Relaxed structures: Zr2NbMoC4

In Zr2NbMoC4, one C atom in 16 (next to 2 Mo, 1 Nb and 3 Zr) was replaced by B, N or Si. All runs used one cell of 32 atoms, in which the atoms and the lattice relaxed.

Zr2NbMoC4 (P-1), relaxed in PBE:
{"group": "P-1", "cell": {"a": 3.212, "b": 5.566, "c": 5.597, "alpha": 99.49, "beta": 106.66, "gamma": 90.0}, "sites": [["C", "2i", 0.1178, 0.8751, 0.2357], ["C", "2i", 0.3812, 0.6286, 0.7625], ["Mo", "1d", 0.5, 0, 0], ["Nb", "1c", 0, 0.5, 0], ["Zr", "2i", 0.2504, 0.2496, 0.501]]}

B substituting for C (next to 2 Mo, 1 Nb and 3 Zr) in Zr2NbMoC4 (P-1), 1 in 16, relaxed in PBE:
32
Lattice="-5.3736 -4.8274 -0.0066 -4.4079 1.6082 -5.4973 0.9642 -6.4358 -5.4911" pbc="T T T"
Zr -6.367 -6.437 -9.626
C -7.9 -8.045 -8.959
Nb -3.931 -8.045 -8.243
Nb -3.93 -4.828 -8.249
Nb -3.915 -1.608 -8.195
C -5.326 -9.655 -7.541
C -5.323 -6.437 -7.543
C -5.329 -3.222 -7.533
Zr -6.88 -8.045 -6.905
Zr -1.486 -6.432 -6.86
Zr -6.848 -4.834 -6.867
C -3.017 -8.046 -6.184
C -3.022 -4.821 -6.186
C -8.388 -3.228 -6.191
C -3.022 -1.607 -6.178
Mo -4.399 -9.652 -5.501
Mo -4.395 -6.431 -5.505
Mo -4.412 -3.238 -5.492
Mo -4.407 0.012 -5.502
B -5.765 -8.046 -4.824
C -0.424 -6.438 -4.808
C -5.798 -4.825 -4.811
C -5.792 -1.609 -4.814
Zr -1.975 -4.847 -4.115
Zr -7.325 -3.219 -4.133
Zr -1.977 -1.59 -4.117
C -3.499 -3.219 -3.455
C -3.499 0.005 -3.455
C -3.498 -6.441 -3.45
Nb -4.891 -4.828 -2.754
C -0.921 -1.606 -2.036
Zr -2.453 -3.218 -1.377

N substituting for C (next to 2 Mo, 1 Nb and 3 Zr) in Zr2NbMoC4 (P-1), 1 in 16, relaxed in PBE:
32
Lattice="-5.3593 -4.8372 0.0063 -4.3831 1.6116 -5.4648 0.9726 -6.4464 -5.4689" pbc="T T T"
Zr -6.355 -6.445 -9.565
C -7.855 -8.063 -8.9
Nb -3.898 -8.062 -8.187
Nb -3.889 -4.832 -8.225
Nb -3.909 -1.603 -8.146
C -5.29 -9.68 -7.484
C -5.294 -6.442 -7.479
C -5.294 -3.218 -7.493
Zr -6.822 -8.076 -6.801
Zr -1.461 -6.454 -6.839
Zr -6.837 -4.82 -6.822
C -2.999 -1.616 -6.175
C -3.04 -8.059 -6.135
C -2.97 -4.841 -6.147
C -8.336 -3.212 -6.142
Mo -4.346 -9.829 -5.49
Mo -4.346 -6.288 -5.508
Mo -4.387 -3.3 -5.471
Mo -4.389 0.078 -5.446
N -5.831 -8.056 -4.763
C -0.439 -6.453 -4.782
C -5.789 -4.845 -4.78
C -5.753 -1.607 -4.773
Zr -1.931 -4.838 -4.089
Zr -7.277 -3.228 -4.088
Zr -1.971 -1.611 -4.115
C -3.484 -6.447 -3.448
C -3.464 -3.223 -3.434
C -3.474 -0.002 -3.441
Nb -4.868 -4.843 -2.755
C -0.914 -1.618 -2.036
Zr -2.429 -3.218 -1.353

Si substituting for C (next to 2 Mo, 1 Nb and 3 Zr) in Zr2NbMoC4 (P-1), 1 in 16, relaxed in PBE:
32
Lattice="-5.3771 -4.9081 0.007 -4.4001 1.6388 -5.543 0.9815 -6.5464 -5.5487" pbc="T T T"
Zr -6.42 -6.532 -9.721
C -7.906 -8.207 -9.044
Nb -3.899 -4.893 -8.374
Nb -3.952 -1.62 -7.979
C -5.315 -9.855 -7.61
C -5.311 -6.508 -7.622
C -5.326 -3.257 -7.581
Zr -6.884 -8.187 -7.01
Zr -1.495 -6.553 -6.936
Zr -6.852 -4.89 -6.915
C -3.073 -8.182 -6.257
C -2.918 -4.839 -6.278
C -8.314 -3.332 -6.261
C -2.97 -1.641 -6.159
Mo -4.372 -10.167 -5.661
Mo -4.373 -6.194 -5.703
Mo -4.396 -3.344 -5.509
Mo -4.42 0.068 -5.5
Si -5.439 -8.169 -4.855
C -0.474 -6.574 -4.861
C -5.822 -4.895 -4.854
C -5.804 -1.624 -4.833
Zr -7.292 -3.281 -4.159
Zr -1.981 -4.943 -4.14
Zr -2.008 -1.597 -4.13
C -3.52 -6.526 -3.481
C -3.494 -3.273 -3.469
C -3.517 0 -3.484
Nb -4.872 -4.922 -2.81
Nb -4.89 -1.644 -2.777
C -0.939 -1.651 -2.023
Zr -2.486 -3.274 -1.36
